Tetragonal Ba2Pt4Sn3Bi from first principles

Ba2Pt4Sn3Bi was modelled from Ba2Pd4Sn3Bi (P-4m2) by replacing Pd by Pt.

Method
The geometry is from r2SCAN (our DFT code, 500 eV cutoff) under symmetry constraints. Values from PBEsol (our DFT code), the machine-learned potential PET-OMat-S and the hybrid HISS (our DFT code) follow a separate relaxation.

Computing times, on virtual CPUs of a shared AMD EPYC server
Method | k-points | One run
r2SCAN (our DFT code) | 6×6×3 | 1.7 min on 1 CPU
r2SCAN (GPAW) | 6×6×3 | not given
PBEsol (our DFT code) | 6×6×3 | 52 s on 1 CPU
MS1 (VASP) | 6×6×3 | not given
r2SCAN (our DFT code, second run) | 6×6×3 | 57 s on 1 CPU
HSE06 (our DFT code) | 6×6×3 | 2.5 min on 6 CPUs
HISS (our DFT code) | 6×6×3 | 1.8 min on 6 CPUs
PET-OMat-S | n/a | under 1 s on 1 CPU
One run is the wall time to compute the 10-atom cell from scratch, at fixed geometry with those k-points, plus any analysis of its bands, orbitals and charges, which differs between methods.

A machine-learned potential finds that this structure, once disturbed, distorts and gains at least 15 meV per atom. HISS tends to make a metal's bands too wide and its moments too large, so a GGA is often nearer to measurement. HISS is a doubly range-separated hybrid on PBE, with exact exchange only at middle range. The density of states is a broadened average over interpolated bands, and can be 20% or more from the value at the Fermi level itself.

Structure
{"space_group": "P-4m2 (No. 115)", "abc_angstrom": [4.836, 4.836, 10.625], "angles": [90, 90, 90], "sites": [["Pt", "1a", 0, 0, 0], ["Pt", "1b", 0.5, 0.5, 0], ["Pt", "2g", 0.5, 0, 0.3694], ["Sn", "1c", 0.5, 0.5, 0.5], ["Sn", "2g", 0.5, 0, 0.1153], ["Ba", "2g", 0, 0.5, 0.2438], ["Bi", "1d", 0, 0, 0.5]]}

Properties
Property | r2SCAN | PBEsol | PET-OMat-S | HISS
Formation energy (eV/atom) | −0.811 | −0.752 | −0.736 | n/a
Volume per atom (Å³) | 24.84 | 24.20 | 25.54 | 24.51
Density of states at E_F (states/eV per atom) | 0.51 | 0.52 | n/a | 0.42
Highest phonon at Γ (cm⁻¹) | n/a | 168 | 156 | n/a

It has no band gap in r2SCAN. It has none in HSE06 or HISS either.

Stability
At 0 K, PBEsol finds it unstable, with imaginary vibration at the zone centre (down to 49i cm⁻¹).